Orthorhombic TiCuAl2 from first principles

The starting structure is that of Ti (P6_3/mmc), with 1/2 of the Ti replaced by Al and 1/4 of the Ti replaced by Cu in one ordered arrangement.

How was it computed?
Structure relaxed by PBE in the program Quantum ESPRESSO. Relaxed separately: the machine-learned potential PET-OMat-S.

Computing times, on virtual CPUs of a shared server
Method | k-points | One run
PBE (Quantum ESPRESSO) | 13×13×13 | 2.6 min on 8 CPUs
PET-OMat-S | n/a | under 1 s on 1 CPU
One run is the wall time to compute the 4-atom cell from scratch, at fixed geometry with those k-points, plus any analysis of its bands, orbitals and charges, which differs between methods.

The density of states is a broadened average over interpolated bands, and can be 20% or more from the value at the Fermi level itself. The Fermi velocity is from interpolated bands, which at times puts it 10 to 20% too low.

What does the calculation predict?
Formation energy (eV/atom): PBE gives −0.189, PET-OMat-S gives −0.195
Volume per atom (Å³): PBE gives 15.09, PET-OMat-S gives 15.13
Bulk modulus (GPa): PET-OMat-S gives 103
Density of states at E_F (states/eV per atom): PBE gives 0.88
Mean Fermi velocity (10⁵ m/s): PBE gives 3.3

It has no band gap in PBE, and the states at the Fermi level are mainly Ti d.

What is known of its stability?
At 0 K, PET-OMat-S finds a vibration that is very soft or unstable.

Where are the atoms?
The crystal is orthorhombic (Imm2). Its primitive cell in extended XYZ format, in Å:
4
Lattice="-2.739 0 0 0 0 -4.969 1.3695 -4.4354 -2.4845" pbc="T T T"
Al 0 -2.322 -3.357
Al -1.37 -2.113 -5.842
Ti -1.37 0 -4.071
Cu 0 0 -1.637